Relaxed structures: LiYTe2

In LiYTe2, every Y atom was replaced by Sc, La or Lu. Each began in the structure of LiYTe2, and the atoms and the lattice relaxed within its symmetry.

LiYTe2 (P3m1), relaxed in PBEsol (VASP):
{"group": "P3m1", "cell": {"a": 4.334, "c": 7.445}, "sites": [["Li", "1a", 0, 0, 0.0001], ["Te", "1a", 0, 0, 0.6357], ["Te", "1c", "2/3", "1/3", 0.1639], ["Y", "1b", "1/3", "2/3", 0.4126]]}

LiYTe2 (P3m1), relaxed in TM (VASP):
{"group": "P3m1", "cell": {"a": 4.352, "c": 7.387}, "sites": [["Li", "1a", 0, 0, 0.007], ["Te", "1a", 0, 0, 0.637], ["Te", "1c", "2/3", "1/3", 0.1574], ["Y", "1b", "1/3", "2/3", 0.4109]]}

LiYTe2 (P3m1), relaxed in HSE06 (VASP):
{"group": "P3m1", "cell": {"a": 4.384, "c": 7.504}, "sites": [["Li", "1a", 0, 0, 0.999], ["Te", "1a", 0, 0, 0.6345], ["Te", "1c", "2/3", "1/3", 0.1651], ["Y", "1b", "1/3", "2/3", 0.4137]]}

LiScTe2 (P3m1), relaxed in r2SCAN (VASP):
{"group": "P3m1", "cell": {"a": 4.214, "c": 7.435}, "sites": [["Li", "1a", 0, 0, 0.9929], ["Sc", "1b", "1/3", "2/3", 0.4144], ["Te", "1a", 0, 0, 0.6268], ["Te", "1c", "2/3", "1/3", 0.1782]]}

LiScTe2 (P3m1), relaxed in TM (VASP):
{"group": "P3m1", "cell": {"a": 4.164, "c": 7.354}, "sites": [["Li", "1a", 0, 0, 0.9957], ["Sc", "1b", "1/3", "2/3", 0.4132], ["Te", "1a", 0, 0, 0.6292], ["Te", "1c", "2/3", "1/3", 0.1742]]}

LiScTe2 (P3m1), relaxed in HSE06 (VASP):
{"group": "P3m1", "cell": {"a": 4.197, "c": 7.428}, "sites": [["Li", "1a", 0, 0, 0.9935], ["Sc", "1b", "1/3", "2/3", 0.414], ["Te", "1a", 0, 0, 0.6264], ["Te", "1c", "2/3", "1/3", 0.1784]]}

LiLaTe2 (P3m1), relaxed in r2SCAN (VASP):
{"group": "P3m1", "cell": {"a": 4.624, "c": 7.543}, "sites": [["La", "1b", "1/3", "2/3", 0.4133], ["Li", "1a", 0, 0, 0.0048], ["Te", "1a", 0, 0, 0.6398], ["Te", "1c", "2/3", "1/3", 0.1544]]}

LiLaTe2 (P3m1), relaxed in HSE06 (VASP):
{"group": "P3m1", "cell": {"a": 4.605, "c": 7.536}, "sites": [["La", "1b", "1/3", "2/3", 0.4135], ["Li", "1a", 0, 0, 0.004], ["Te", "1a", 0, 0, 0.6399], ["Te", "1c", "2/3", "1/3", 0.1549]]}

LiLuTe2 (P3m1), relaxed in r2SCAN (VASP):
{"group": "P3m1", "cell": {"a": 4.333, "c": 7.477}, "sites": [["Li", "1a", 0, 0, 0.9974], ["Lu", "1b", "1/3", "2/3", 0.4143], ["Te", "1a", 0, 0, 0.6315], ["Te", "1c", "2/3", "1/3", 0.169]]}

LiLuTe2 (P3m1), relaxed in HSE06 (VASP):
{"group": "P3m1", "cell": {"a": 4.333, "c": 7.495}, "sites": [["Li", "1a", 0, 0, 0.9969], ["Lu", "1b", "1/3", "2/3", 0.4142], ["Te", "1a", 0, 0, 0.6321], ["Te", "1c", "2/3", "1/3", 0.1692]]}

LiLaTe2 (P3m1), held on the lattice of LiYTe2, relaxed in PBEsol (VASP):
{"group": "P3m1", "cell": {"a": 4.334, "c": 7.444}, "sites": [["La", "1b", "1/3", "2/3", 0.4106], ["Li", "1a", 0, 0, 0.0054], ["Te", "1a", 0, 0, 0.6528], ["Te", "1c", "2/3", "1/3", 0.1435]]}

LiLaTe2 (P3m1), held on the lattice of LiYTe2, relaxed in r2SCAN (VASP):
{"group": "P3m1", "cell": {"a": 4.4, "c": 7.512}, "sites": [["La", "1b", "1/3", "2/3", 0.4118], ["Li", "1a", 0, 0, 0.0049], ["Te", "1a", 0, 0, 0.6516], ["Te", "1c", "2/3", "1/3", 0.1441]]}

LiLaTe2 (P3m1), held on the lattice of LiYTe2, relaxed in TM (VASP):
{"group": "P3m1", "cell": {"a": 4.353, "c": 7.383}, "sites": [["La", "1b", "1/3", "2/3", 0.4105], ["Li", "1a", 0, 0, 0.0073], ["Te", "1a", 0, 0, 0.6553], ["Te", "1c", "2/3", "1/3", 0.1392]]}

LiLaTe2 (P3m1), held on the lattice of LiYTe2, relaxed in HSE06 (VASP):
{"group": "P3m1", "cell": {"a": 4.383, "c": 7.507}, "sites": [["La", "1b", "1/3", "2/3", 0.4119], ["Li", "1a", 0, 0, 0.0039], ["Te", "1a", 0, 0, 0.6518], ["Te", "1c", "2/3", "1/3", 0.1446]]}
